Ca2Zn3Se4Te (R3m)

Ca2Zn3Se4Te was derived from Mg2Zn3Se4Te (R3m; itself made from ZnSe by substitution) by replacing Mg by Ca.

Method
r2SCAN: meta-GGA DFT (our DFT code), gave the structure
HSE06: hybrid DFT (our DFT code), at the r2SCAN geometry
PBEsol: plane-wave DFT (our DFT code), relaxed for itself

Computing times, on virtual CPUs of a shared AMD EPYC server
Method | k-points | One run
r2SCAN (our DFT code) | 7×7×7 | 4.1 min on 1 CPU
PBEsol (our DFT code) | 7×7×7 | 2.3 min on 1 CPU
HLE17 (VASP) | 7×7×7 | not given
HSE06 (our DFT code) | 4×4×4 | 78 s on 4 CPUs
M06-SX (VASP) | 4×4×4 | not given
One run is the wall time to compute the 10-atom cell from scratch, at fixed geometry with those k-points, plus any analysis of its bands, orbitals and charges, which differs between methods.

A machine-learned potential finds that this structure, once disturbed, distorts and gains at least 83 meV per atom. Spin-orbit coupling is left out of the properties listed below, though the crystal holds Te.

Properties
Property | Method and value
Band gap (eV) | r2SCAN gives 1.08, HSE06 gives 1.48, PBEsol gives 0.60
Formation energy (eV/atom) | r2SCAN gives −1.121, PBEsol gives −0.914
Volume per atom (Å³) | r2SCAN gives 28.32, PBEsol gives 27.58
Harmonic-mean electron mass (m_e) | r2SCAN gives 0.173, PBEsol gives 0.138
Harmonic-mean hole mass (m_e) | r2SCAN gives 0.80, PBEsol gives 0.73

In r2SCAN the gap is direct; the valence edge is mainly Te p; the conduction edge is mainly Zn s and Se s. HLE17 in the program VASP disagrees on the harmonic-mean hole mass, giving 1.02 m_e.

Stability
At 0 K, PBEsol finds it unstable, with imaginary vibration at the zone centre (down to 28i cm⁻¹).

Structure
data_Ca2Zn3Se4Te
_symmetry_space_group_name_H-M 'R3m'
_symmetry_Int_Tables_number 160
_cell_length_a 4.225
_cell_length_b 4.225
_cell_length_c 54.948
_cell_angle_alpha 90
_cell_angle_beta 90
_cell_angle_gamma 120
loop_
_atom_site_label
_atom_site_fract_x
_atom_site_fract_y
_atom_site_fract_z
Ca1 0 0 0.1897
Ca2 0 0 0.6077
Zn1 0 0 0.0084
Zn2 0 0 0.3994
Zn3 0 0 0.7902
Se1 0 0 0.3548
Se2 0 0 0.7458
Se3 0 0 0.1375
Se4 0 0 0.964
Te1 0 0 0.5526